Crystal record: Ti2Nb4N3 (Cm)

The starting structure is that of Nb2N (P-31m), with 1/3 of the Nb replaced by Ti in one ordered arrangement.

Method
We optimised the atoms and lattice with plane-wave r2SCAN in our DFT code, keeping the symmetry. For comparison we relaxed it with PBEsol (our DFT code).

Computing times, on virtual CPUs of a shared AMD EPYC server
Method | k-points | One run
r2SCAN (our DFT code) | 7×7×6 | 65 s on 1 CPU
PBEsol (our DFT code) | 7×7×6 | 74 s on 1 CPU
mBEEF (VASP) | 7×7×6 | not given
LAK (VASP) | 7×7×6 | not given
HSE06 (our DFT code) | 7×7×6 | 2.8 min on 4 CPUs
One run is the wall time to compute the 9-atom cell from scratch, at fixed geometry with those k-points, plus any analysis of its bands, orbitals and charges, which differs between methods.

The resistivity is only the part that phonons cause in a perfect, ordered crystal, by the Boltzmann equation with harmonic phonons and no thermal expansion. In tests, half of 74 compounds measured 1.1 to 2 times r2SCAN's value, or 1.2 to 2.1 times PBEsol's, in part from their defects. A quarter measured more, carbides often several times as much, and a few about a third less than was computed. The mean over directions is the inverse of the mean conductivity, and is near a polycrystal's value.

Structure
{"space_group": "Cm (No. 8)", "abc_angstrom": [5.281, 9.083, 4.886], "angles": [90, 91.06, 90], "sites": [["N", "4b", 0.4967, 0.167, 0.4909], ["N", "2a", 0.0045, 0, 0.0098], ["Ti", "4b", 0.1653, 0.1684, 0.252], ["Nb", "2a", 0.6641, 0, 0.245], ["Nb", "2a", 0.3366, 0, 0.759], ["Nb", "4b", 0.3354, 0.3317, 0.7502]]}

Properties
Method | Formation energy (eV/atom) | Volume per atom (Å³) | Resistivity from phonons at 300 K (mean over directions), in μΩ cm | Bulk modulus (GPa)
r2SCAN | −1.210 | 13.02 | 35.0 | n/a
PBEsol | −1.220 | 12.75 | 31.8 | 257

It has no band gap in r2SCAN, and the states at the Fermi level are mainly Nb d and Ti d. It has none in HSE06 either.

Stability
At 0 K, r2SCAN finds no imaginary vibration in a supercell of 108 atoms.